Relaxed structures: HfZr2TiO8

In HfZr2TiO8, one Ti atom in 4 was replaced by V, In or Sb. All runs used one cell of 48 atoms, in which the atoms and the lattice relaxed.

In substituting for Ti in HfZr2TiO8 (I-4), 1 in 4, spin-polarized, relaxed in r2SCAN (VASP):
{"group": "I-4", "cell": {"a": 7.151, "c": 20.846}, "sites": [["Hf", "8g", 0.2453, 0.7514, 0.8745], ["In", "2a", 0, 0, 0], ["O", "8g", 0.0001, 0.7206, 0.703], ["O", "8g", 0.0002, 0.2437, 0.9476], ["O", "8g", 0.0003, 0.2775, 0.2041], ["O", "8g", 0.0012, 0.7919, 0.8257], ["O", "8g", 0.0025, 0.2725, 0.5792], ["O", "8g", 0.0028, 0.791, 0.3295], ["O", "8g", 0.0033, 0.2854, 0.0783], ["O", "8g", 0.0033, 0.2277, 0.4557], ["Ti", "2b", 0, 0, 0.5], ["Ti", "2c", 0, 0.5, 0.25], ["Ti", "2d", 0, 0.5, 0.75], ["Zr", "4e", 0, 0, 0.2518], ["Zr", "4f", 0, 0.5, 0.5025], ["Zr", "8g", 0.2484, 0.7515, 0.1249]]}

In substituting for Ti in HfZr2TiO8 (I-4), 1 in 4, spin-polarized, relaxed in PBEsol (VASP):
{"group": "I-4", "cell": {"a": 7.126, "c": 20.695}, "sites": [["Hf", "8g", 0.2461, 0.7508, 0.8749], ["In", "2a", 0, 0, 0], ["O", "8g", 0, 0.2274, 0.4547], ["O", "8g", 0.0003, 0.2797, 0.7022], ["O", "8g", 0.0004, 0.2779, 0.2034], ["O", "8g", 0.0009, 0.2728, 0.5783], ["O", "8g", 0.0014, 0.7915, 0.825], ["O", "8g", 0.0018, 0.2857, 0.0776], ["O", "8g", 0.0019, 0.7566, 0.9469], ["O", "8g", 0.0022, 0.7912, 0.3286], ["Ti", "2b", 0, 0, 0.5], ["Ti", "2c", 0, 0.5, 0.25], ["Ti", "2d", 0, 0.5, 0.75], ["Zr", "4e", 0, 0, 0.2518], ["Zr", "4f", 0, 0.5, 0.5023], ["Zr", "8g", 0.248, 0.2487, 0.8748]]}
